Monoclinic In6Al2P5As3 from first principles

The starting structure is that of InP (F-43m), with 3/8 of the P replaced by As and 1/4 of the In replaced by Al in one ordered arrangement.

Method
Structure relaxed by r2SCAN in our DFT code. Relaxed separately: the hybrid HSE06 (our DFT code) and PBEsol (our DFT code).

Computing times, on virtual CPUs of a shared AMD EPYC server
Method | k-points | One run
r2SCAN (our DFT code) | 6×6×2 | 3.5 min on 1 CPU
PBEsol (our DFT code) | 6×6×2 | 2.1 min on 1 CPU
r2SCAN+SOC (our DFT code) | 6×6×2 | 2.5 min on 6 CPUs
r2SCANh (VASP) | 4×4×1 | not given
HSE06 (our DFT code) | 6×6×2 | 2.5 min on 6 CPUs
One run is the wall time to compute the 16-atom cell from scratch, at fixed geometry with those k-points, plus any analysis of its bands, orbitals and charges, which differs between methods.

The formation energy's elemental references include orthorhombic P.

Structure
Monoclinic, Cm (No. 8), with a = 13.757 Å, b = 4.144 Å, c = 14.400 Å, β = 100.1°
Al 2a (0.5032, 0, 0.2498), 2a (0.2402, 0, 0.3674)
P 2a (0.6803, 0, 0.2891), 2a (0.6901, 0, 0.7794), 2a (0.4415, 0, 0.9085), 2a (0.9483, 0, 0.1693), 2a (0.9387, 0, 0.6553)
As 2a (0.1853, 0, 0.5200), 2a (0.1935, 0, 0.0361), 2a (0.4226, 0, 0.3907)
In 2a (0.9999, 0, 0.0062), 2a (0.9910, 0, 0.4937), 2a (0.7508, 0, 0.6223), 2a (0.5023, 0, 0.7503), 2a (0.2542, 0, 0.8734), 2a (0.7580, 0, 0.1385)

Properties
Method | Band gap (eV) | Formation energy (eV/atom) | Volume per atom (Å³) | Harmonic-mean electron mass (m_e)
r2SCAN | 1.12 | −0.445 | 25.26 | 0.087
HSE06 | 1.43 | −0.414 | 25.22 | 0.091
PBEsol | 0.63 | −0.269 | 24.98 | n/a

In r2SCAN the gap is direct; the valence edge is mainly As p and P p; the conduction edge is mainly In s and P s.

Stability
At 0 K, r2SCAN finds no imaginary vibration at the zone centre.